Relaxed structures: Ge

Films of Ge with (110) faces were cut to different thicknesses. Hydrogen caps every broken bond. The in-plane lattice was held at the bulk's, and all atoms relaxed.

The (110) surface of Ge (Ia-3), 4.9 Å film, hydrogen-capped, relaxed in LDA (GPAW):
16
Lattice="5.9609 0 0 -1.987 5.62 0 0 0 19.2381" pbc="T T F"
H 4.081 3.559 6.264
H 2.611 5.601 6.595
H 0.174 2.996 7.156
Ge 3.546 4.579 7.299
H 2.721 0.096 7.755
Ge 1.31 0.166 8.427
Ge 0.547 2.431 8.562
Ge 2.573 3.595 9.249
Ge 4.519 2.219 9.989
Ge 2.11 5.541 10.676
Ge -0.28 5.506 10.812
H 1.17 1.192 11.483
Ge -0.839 3.465 11.939
H 2.766 5.378 12.082
H 0.437 2.924 12.643
H 3.982 3.629 12.974

The (110) surface of Ge (Ia-3), 7.3 Å film, hydrogen-capped, relaxed in LDA (GPAW):
20
Lattice="5.9609 0 0 -1.987 5.62 0 0 0 21.6719" pbc="T T F"
H 4.114 3.639 6.358
H 4.681 0.108 6.647
H 0.338 3.015 7.021
Ge 3.589 4.685 7.376
H 2.803 0.085 7.82
Ge 1.395 0.238 8.485
Ge 0.613 2.496 8.467
Ge 2.578 3.684 9.304
Ge 4.559 2.279 9.845
Ge 4.19 0.025 10.774
Ge -0.216 5.595 10.898
Ge -0.585 3.341 11.827
Ge 1.396 1.936 12.368
Ge 3.361 3.124 13.205
Ge 2.579 5.382 13.187
H 1.171 5.535 13.851
Ge 0.385 0.935 14.296
H 3.636 2.605 14.651
H -0.707 5.512 15.025
H -0.14 1.981 15.314

The (110) surface of Ge (Ia-3), 9.7 Å film, hydrogen-capped, relaxed in LDA (GPAW):
24
Lattice="5.9609 0 0 -1.987 5.62 0 0 0 24.1058" pbc="T T F"
H 4.027 3.56 6.366
H 4.584 0.016 6.669
H 0.26 3.04 7.079
Ge 3.524 4.613 7.39
H 2.749 0.068 7.709
Ge 1.358 0.204 8.409
Ge 0.568 2.462 8.498
Ge 2.552 3.618 9.353
Ge 4.536 2.226 9.914
Ge -0.256 5.567 10.818
Ge 2.166 5.578 10.832
Ge -0.619 3.356 11.877
Ge 1.384 1.94 12.229
Ge 3.347 3.019 13.287
Ge 2.55 5.306 13.274
Ge 0.586 0.804 14.192
Ge 0.573 5.017 14.753
Ge 0.145 2.761 15.608
Ge 3.714 2.753 15.697
H 3.122 4.019 16.397
Ge 3.174 0.645 16.716
H 0.792 2.663 17.026
H 4.448 0.113 17.436
H 2.014 0.768 17.74
